Crystal record: MgCo6Ge3Si3 (P-6m2)

The starting structure is that of MgCo6Ge6 (P6/mmm), with half of the Ge replaced by Si in one ordered arrangement.

How was it computed?
Structure relaxed by PBE in the program VASP. Also run on that structure: r2SCAN (VASP). Relaxed separately: the machine-learned potential PET-OMat-S.

Computing times, on virtual CPUs of a shared server
Method | k-points | One run
PBE (VASP) | 7×7×4 | 3.3 min on 1 CPU
r2SCAN (VASP) | 7×7×4 | 6.2 min on 2 CPUs
PET-OMat-S | n/a | under 1 s on 1 CPU
One run is the wall time to compute the 13-atom cell from scratch, at fixed geometry with those k-points, plus any analysis of its bands, orbitals and charges, which differs between methods.

A machine-learned potential finds that this structure, once disturbed, distorts and gains at least 5 meV per atom. The density of states is a broadened average over interpolated bands, and can be 20% or more from the value at the Fermi level itself. The properties listed below are for a state with no moment on Co. The k-mesh alone can make changes of about 3% in the density of states, so its trend here is hardly resolved.

What does the calculation predict?
Property | PBE | PET-OMat-S | r2SCAN
Formation energy (eV/atom) | −0.365 | −0.349 | n/a
Volume per atom (Å³) | 12.52 | 12.53 | n/a
Bulk modulus (GPa) | n/a | 165 | n/a
Density of states within 0.4 eV of E_F (states/eV per atom) | 0.53 | n/a | 0.43

It has no band gap in PBE, and the states at the Fermi level are mainly Co d.

What is known of its stability?
At 0 K, PET-OMat-S finds it unstable, with imaginary vibration at the zone centre (down to 104i cm⁻¹).

Where are the atoms?
The crystal is hexagonal (P-6m2). Its primitive cell in fractional coordinates:
a, b, c = 4.995, 4.995, 7.533 Å; α, β, γ = 90°, 90°, 120°
Mg 0 0 0
Si 0.6667 0.3333 0.5
Si 0.6667 0.3333 0
Si 0.3333 0.6667 0
Co 0.5011 0.0021 0.7553
Co 0.9979 0.4989 0.7553
Co 0.5011 0.4989 0.7553
Co 0.9979 0.4989 0.2447
Co 0.5011 0.0021 0.2447
Co 0.5011 0.4989 0.2447
Ge 0.3333 0.6667 0.5
Ge 0 0 0.3374
Ge 0 0 0.6626